Crystal record: TiWVC3 (P3m1)

This crystal was derived from TiWTaC3 (P3m1; itself made from TaC by substitution) by replacing Ta by V.

Method
We optimised the atoms and lattice with plane-wave r2SCAN in our DFT code, keeping the symmetry. For comparison we relaxed it with the hybrid HSE06 (our DFT code) and PBEsol (our DFT code).

Computing times, on virtual CPUs of a shared AMD EPYC server
Method | k-points | One run
r2SCAN (our DFT code) | 14×14×5 | 38 s on 1 CPU
PBEsol (our DFT code) | 14×14×5 | 32 s on 1 CPU
r2SCAN+rVV10 (our DFT code) | 14×14×5 | 27 s on 1 CPU
HSE06 (our DFT code) | 11×11×4 | 63 s on 2 CPUs
RPA@r2SCAN (VASP) | n/a | not given
One run is the wall time to compute the 6-atom cell from scratch, at fixed geometry with those k-points, plus any analysis of its bands, orbitals and charges, which differs between methods. The RPA's time for a cell covers about twenty starts of its program, on the primitive cell and several k-meshes, which count as one run.

The formation energy's elemental references include diamond-cubic C. HSE06 tends to make a metal's bands too wide and its moments too large, so a GGA is often nearer to measurement. The density of states is a broadened average over interpolated bands, and can be 20% or more from the value at the Fermi level itself.

Properties
Property | Method and value
Formation energy (eV/atom) | r2SCAN gives −0.528, HSE06 gives −0.485, PBEsol gives −0.486
Volume per atom (Å³) | r2SCAN gives 9.79, HSE06 gives 9.60, PBEsol gives 9.61
Bulk modulus (GPa) | HSE06 gives 340, PBEsol gives 325
Density of states at E_F (states/eV per atom) | r2SCAN gives 0.46, HSE06 gives 0.35, PBEsol gives 0.47
Shear modulus (GPa) | HSE06 gives 225, PBEsol gives 212
Debye temperature from elasticity (K) | HSE06 gives 767, PBEsol gives 746

It has no band gap in r2SCAN, and the states at the Fermi level are mainly V d and W d. It has none in HSE06 either. The machine-learned potential SevenNet-l3i5 disagrees on the shear modulus, giving 136 GPa.

Stability
At 0 K, r2SCAN finds no imaginary vibration at the zone centre. The RPA's numerical error is about 5 meV per atom in a crystal with a clear gap and 15 in one without, or at times three times that, so it doesn't resolve smaller differences. In RPA@r2SCAN (VASP), at the r2SCAN geometry, this crystal's formation energy from the elements is −0.456 eV/atom.

Structure
The crystal is trigonal (P3m1). Its primitive cell in POSCAR format:
TiWVC3
1.0
3.0225 0 0
-1.5112 2.6175 0
0 0 7.4261
C Ti V W
3 1 1 1
Direct
0.3333 0.6667 0.8326
0 0 0.4929
0.6667 0.3333 0.1755
0.6667 0.3333 0.6608
0.3333 0.6667 0.3334
0 0 0.0047